Relaxed structures: USb

Films of USb were cut with (001) or (110) faces. Each has the bulk's composition, and bare surfaces. The in-plane lattice was held at the bulk's, and all atoms relaxed.

The (001) surface of USb (Fm-3m), 9.1 Å film, spin-polarized, relaxed in r2SCAN (VASP):
6
Lattice="4.4941 0 0 0 4.4941 0 0 0 19.0918" pbc="T T F"
Sb 0 0 6.281
U 2.247 2.247 6.499
U 0 0 9.546
Sb 2.247 2.247 9.546
U 2.247 2.247 12.592
Sb 0 0 12.811

The (110) surface of USb (Fm-3m), 8.6 Å film, spin-polarized, relaxed in PBEsol (our DFT code):
8
Lattice="4.3077 0 0 0 6.092 0 0 0 19.4613" pbc="T T F"
Sb 2.154 0 6.245
U 2.154 3.046 6.818
U 0 0 8.414
Sb 0 3.046 8.887
Sb 2.154 0 10.574
U 2.154 3.046 11.047
U 0 0 12.643
Sb 0 3.046 13.216

The (110) surface of USb (Fm-3m), 8.6 Å film, spin-polarized, relaxed in LDA (our DFT code):
8
Lattice="4.2718 0 0 0 6.0412 0 0 0 19.4613" pbc="T T F"
Sb 2.136 0 6.295
U 2.136 3.021 6.822
U 0 0 8.455
Sb 0 3.021 8.87
Sb 2.136 0 10.591
U 2.136 3.021 11.006
U 0 0 12.64
Sb 0 3.021 13.166

The (110) surface of USb (Fm-3m), 8.6 Å film, spin-polarized, relaxed in r2SCAN (VASP):
8
Lattice="4.4941 0 0 0 6.3556 0 0 0 19.4613" pbc="T T F"
Sb 2.247 0 6.301
U 2.247 3.178 6.684
U 0 0 8.441
Sb 0 3.178 8.752
Sb 2.247 0 10.71
U 2.247 3.178 11.021
U 0 0 12.778
Sb 0 3.178 13.16
